Relaxed structures: TiCr2

In TiCr2, one Cr atom in 16 was replaced by Si or As. All runs used one cell of 24 atoms, in which the atoms and the lattice relaxed.

TiCr2 (Fd-3m), relaxed in HSE12s:
{"group": "Fd-3m", "origin": 2, "cell": {"a": 6.756}, "sites": [["Cr", "16d", 0, 0, 0.5], ["Ti", "8a", 0.125, 0.125, 0.125]]}

Si substituting for Cr in TiCr2 (Fd-3m), 1 in 16, relaxed in r2SCAN:
{"group": "R-3m", "cell": {"a": 9.602, "c": 11.944}, "sites": [["Cr", "9d", 0, 0.5, 0.5], ["Cr", "18f", 0, 0.2499, 0], ["Cr", "18h", 0.0834, 0.1667, 0.6693], ["Si", "3b", 0, 0, 0.5], ["Ti", "6c", 0, 0, 0.1251], ["Ti", "18h", 0.0006, 0.5003, 0.1245]]}

Si substituting for Cr in TiCr2 (Fd-3m), 1 in 16, relaxed in PBEsol:
{"group": "R-3m", "cell": {"a": 9.536, "c": 11.879}, "sites": [["Cr", "9d", 0, 0.5, 0.5], ["Cr", "18f", 0, 0.25, 0], ["Cr", "18h", 0.0834, 0.1668, 0.6693], ["Si", "3b", 0, 0, 0.5], ["Ti", "6c", 0, 0, 0.1248], ["Ti", "18h", 0.0008, 0.5004, 0.1246]]}

Si substituting for Cr in TiCr2 (Fd-3m), 1 in 16, relaxed in r2SCAN+rVV10:
{"group": "R-3m", "cell": {"a": 9.58, "c": 11.917}, "sites": [["Cr", "9d", 0, 0.5, 0.5], ["Cr", "18f", 0, 0.2499, 0], ["Cr", "18h", 0.0834, 0.1668, 0.6693], ["Si", "3b", 0, 0, 0.5], ["Ti", "6c", 0, 0, 0.1251], ["Ti", "18h", 0.0006, 0.5003, 0.1245]]}

Si substituting for Cr in TiCr2 (Fd-3m), 1 in 16, relaxed in HSE12s:
{"group": "R-3m", "cell": {"a": 9.503, "c": 11.854}, "sites": [["Cr", "9d", 0, 0.5, 0.5], ["Cr", "18f", 0, 0.2502, 0], ["Cr", "18h", 0.0839, 0.1677, 0.6699], ["Si", "3b", 0, 0, 0.5], ["Ti", "6c", 0, 0, 0.1262], ["Ti", "18h", 0.0008, 0.5004, 0.124]]}

Si substituting for Cr in TiCr2 (Fd-3m), 1 in 16, relaxed in HSE06:
{"group": "R-3m", "cell": {"a": 9.537, "c": 11.874}, "sites": [["Cr", "9d", 0, 0.5, 0.5], ["Cr", "18f", 0, 0.2499, 0], ["Cr", "18h", 0.0834, 0.1668, 0.6697], ["Si", "3b", 0, 0, 0.5], ["Ti", "6c", 0, 0, 0.1259], ["Ti", "18h", 0.0003, 0.5002, 0.124]]}

As substituting for Cr in TiCr2 (Fd-3m), 1 in 16, relaxed in r2SCAN:
{"group": "R-3m", "cell": {"a": 9.62, "c": 11.959}, "sites": [["As", "3b", 0, 0, 0.5], ["Cr", "9d", 0, 0.5, 0.5], ["Cr", "18f", 0, 0.2496, 0], ["Cr", "18h", 0.0844, 0.1688, 0.6706], ["Ti", "6c", 0, 0, 0.1251], ["Ti", "18h", 0.0011, 0.5006, 0.8759]]}

As substituting for Cr in TiCr2 (Fd-3m), 1 in 16, relaxed in PBEsol:
{"group": "R-3m", "cell": {"a": 9.558, "c": 11.883}, "sites": [["As", "3b", 0, 0, 0.5], ["Cr", "9d", 0, 0.5, 0.5], ["Cr", "18f", 0, 0.2496, 0], ["Cr", "18h", 0.0844, 0.1688, 0.6705], ["Ti", "6c", 0, 0, 0.1248], ["Ti", "18h", 0.0007, 0.5004, 0.8757]]}

As substituting for Cr in TiCr2 (Fd-3m), 1 in 16, relaxed in r2SCAN+rVV10:
{"group": "R-3m", "cell": {"a": 9.598, "c": 11.931}, "sites": [["As", "3b", 0, 0, 0.5], ["Cr", "9d", 0, 0.5, 0.5], ["Cr", "18f", 0, 0.2496, 0], ["Cr", "18h", 0.0844, 0.1688, 0.6705], ["Ti", "6c", 0, 0, 0.1251], ["Ti", "18h", 0.001, 0.5005, 0.8759]]}

As substituting for Cr in TiCr2 (Fd-3m), 1 in 16, relaxed in HSE12s:
{"group": "R-3m", "cell": {"a": 9.516, "c": 11.874}, "sites": [["As", "3b", 0, 0, 0.5], ["Cr", "9d", 0, 0.5, 0.5], ["Cr", "18f", 0, 0.2498, 0], ["Cr", "18h", 0.0851, 0.1703, 0.6707], ["Ti", "6c", 0, 0, 0.1261], ["Ti", "18h", 0.0009, 0.5004, 0.8764]]}

As substituting for Cr in TiCr2 (Fd-3m), 1 in 16, relaxed in HSE06:
{"group": "R-3m", "cell": {"a": 9.55, "c": 11.895}, "sites": [["As", "3b", 0, 0, 0.5], ["Cr", "9d", 0, 0.5, 0.5], ["Cr", "18f", 0, 0.2497, 0], ["Cr", "18h", 0.0847, 0.1693, 0.6707], ["Ti", "6c", 0, 0, 0.1258], ["Ti", "18h", 0.0009, 0.5005, 0.8762]]}
